Computed properties of La4ZnAl2 (R-3m)

The starting structure is a calculated one from the Alexandria database (agm006013157).

Method
Our DFT code relaxed the cell in r2SCAN, with our DFT code's soft PAW datasets, plane waves to 500 eV, Gaussian smearing of 0.1 eV. That geometry also served for the hybrid HSE06 (our DFT code). A copy was also relaxed with PBEsol (our DFT code) and the machine-learned potential PET-OMAD-S.

Computing times, on virtual CPUs of a shared AMD EPYC server
Method | k-points | One run
r2SCAN (our DFT code) | 8×8×8 | 73 s on 1 CPU
r2SCAN (VASP) | 8×8×8 | not given
PBEsol (our DFT code) | 8×8×8 | 43 s on 1 CPU
mBEEF (VASP) | 8×8×8 | not given
r2SCAN+SOC (our DFT code) | 8×8×8 | 1.8 min on 2 CPUs
HSE06 (our DFT code) | 8×8×8 | 49 s on 12 CPUs
HISS (our DFT code) | 8×8×8 | 45 s on 12 CPUs
PET-OMAD-S | n/a | under 1 s on 1 CPU
One run is the wall time to compute the 7-atom cell from scratch, at fixed geometry with those k-points, plus any analysis of its bands, orbitals and charges, which differs between methods.

HSE06 tends to make a metal's bands too wide and its moments too large, so a GGA is often nearer to measurement. The density of states is a broadened average over interpolated bands, and can be 20% or more from the value at the Fermi level itself.

Structure
Trigonal, R-3m (No. 166, hexagonal axes), with a = 5.342 Å, c = 25.894 Å
Al 6c (0, 0, 0.2517)
Zn 3a (0, 0, 0)
La 6c (0, 0, 0.1267), 6c (0, 0, 0.3780)

Properties
Property | Method and value
Formation energy (eV/atom) | r2SCAN gives −0.272, PBEsol gives −0.199, PET-OMAD-S gives −0.267
Volume per atom (Å³) | r2SCAN gives 30.47, PBEsol gives 28.71, PET-OMAD-S gives 28.60
Bulk modulus (GPa) | PBEsol gives 42
Density of states at E_F (states/eV per atom) | r2SCAN gives 0.97, HSE06 gives 0.80, PBEsol gives 0.99
Shear modulus (GPa) | PBEsol gives 16
Debye temperature from elasticity (K) | PBEsol gives 184
Highest phonon at Γ (cm⁻¹) | PBEsol gives 229, PET-OMAD-S gives 241

It has no band gap in r2SCAN, and the states at the Fermi level are mainly La d. It has none in HSE06 or HISS either.

Stability
At 0 K, PBEsol finds no imaginary vibration at the zone centre, though PET-OMAD-S finds almost no stiffness against one strain.